Monoclinic Ca2Pd2Ru2SiGe3 from first principles

Ca2Pd2Ru2SiGe3 was modelled from CaPdRuGe2 (I-4m2) by replacing 25% of the Ge by Si in an ordered pattern.

How was it computed?
The geometry is from r2SCAN (500 eV cutoff) under symmetry constraints. Values from PBEsol and the machine-learned potential PET-OMat-S follow a separate relaxation.

Computing times, on virtual CPUs of a shared AMD EPYC server
Method | k-points | One run
r2SCAN | 6×6×6 | 2.3 min on 1 CPU
PBEsol | 6×6×6 | 82 s on 1 CPU
PET-OMat-S | n/a | under 1 s on 1 CPU
One run is the wall time to compute the 10-atom cell from scratch, at fixed geometry with those k-points, plus any analysis of its bands, orbitals and charges, which differs between methods.

The density of states is a broadened average over interpolated bands, and can be 20% or more from the value at the Fermi level itself.

Where are the atoms?
Monoclinic, C2 (No. 5), with a = 5.851 Å, b = 10.410 Å, c = 5.856 Å, β = 90.3°
Ca 2a (0, 0.9988, 0), 2b (0, 0.5006, 1/2)
Si 2b (0, 0.8685, 1/2)
Ge 2a (0, 0.3772, 0), 2a (0, 0.6268, 0), 2b (0, 0.1184, 1/2)
Ru 4c (0.251, 0.2517, 0.254)
Pd 4c (0.251, 0.2531, 0.746)

What is known of its stability?
At 0 K, r2SCAN finds no imaginary vibration at the zone centre.

What does the calculation predict?
Property | r2SCAN | PBEsol | PET-OMat-S
Formation energy (eV/atom) | −0.705 | −0.690 | −0.648
Volume per atom (Å³) | 17.83 | 17.50 | 18.26
Bulk modulus (GPa) | n/a | 117 | 100
Density of states within 0.4 eV of E_F (states/eV per atom) | 0.38 | 0.41 | n/a
Shear modulus (GPa) | n/a | 64 | 53
Debye temperature from elasticity (K) | n/a | 384 | 354

It has no band gap in r2SCAN, and the states at the Fermi level are mainly Ru d and Ge p.